CoAgCuAl (Pmmm)

CoAgCuAl was built from PtAgCuAl (Pmmm; itself made from Pt2CuAl by substitution) by replacing Pt by Co.

Method
VASP relaxed the cell in r2SCAN, with PBE PAW potentials (Al, Co, Cu, Ag), a 500 eV cutoff, Gaussian smearing of 0.1 eV. That geometry also served for RPA@r2SCAN (VASP). A copy was also relaxed with PBEsol (VASP).

Computing times, on virtual CPUs of a shared AMD EPYC server
Method | k-points | One run
r2SCAN (VASP) | 10×8×9 | 6.1 min on 1 CPU
PBEsol (VASP) | 10×8×9 | 86 s on 1 CPU
SCAN (VASP) | 10×8×9 | 7.4 min on 1 CPU
OFR2 (VASP) | 10×8×9 | 2.5 min on 1 CPU
RPA@r2SCAN (VASP) | n/a | 78 min on 16 CPUs
One run is the wall time to compute the 4-atom cell from scratch, at fixed geometry with those k-points, plus any analysis of its bands, orbitals and charges, which differs between methods. The RPA's time for a cell covers about twenty starts of its program, on the primitive cell and several k-meshes, which count as one run.

The properties listed below are for a state with no moment on Co. The RPA's numerical error is about 5 meV per atom in a crystal with a clear gap and 15 in one without, or at times three times that, so it doesn't resolve smaller differences. Its formation energies count from magnetic elements whose own energies can be 0.1 to 0.2 eV per atom off. The Fermi velocity is from interpolated bands, which at times puts it 10 to 20% too low. The density of states is a broadened average over interpolated bands, and can be 20% or more from the value at the Fermi level itself. A review of the runs doubts the formation energy, density of states, mean Fermi velocity and volume per atom from r2SCAN (VASP), SCAN (VASP) and RPA@r2SCAN (VASP), as a missing or small moment may come from starting with too little spin, or none.

Structure
The crystal is orthorhombic (Pmmm). Its primitive cell in fractional coordinates:
a, b, c = 3.612, 3.968, 3.623 Å; α, β, γ = 90°, 90°, 90°
Al 0 0 0
Cu 0 0.5 0.5
Ag 0.5 0.5 0
Co 0.5 0 0.5

Stability
At 0 K, local-orbital PBEsol in the program SIESTA finds no imaginary vibration at the zone centre. In r2SCAN it is unstable against its elements.

Properties
Formation energy (eV/atom): r2SCAN gives 0.052, PBEsol gives −0.060, RPA@r2SCAN gives 0.002
Volume per atom (Å³): r2SCAN gives 12.98, PBEsol gives 12.82
Density of states at E_F (states/eV per atom): r2SCAN gives 0.52, PBEsol gives 0.53
Mean Fermi velocity (10⁵ m/s): r2SCAN gives 3.3, PBEsol gives 3.1

It has no band gap in r2SCAN, and the states at the Fermi level are mainly Co d. The force field EAM disagrees on the volume per atom, giving 14.44 Å³.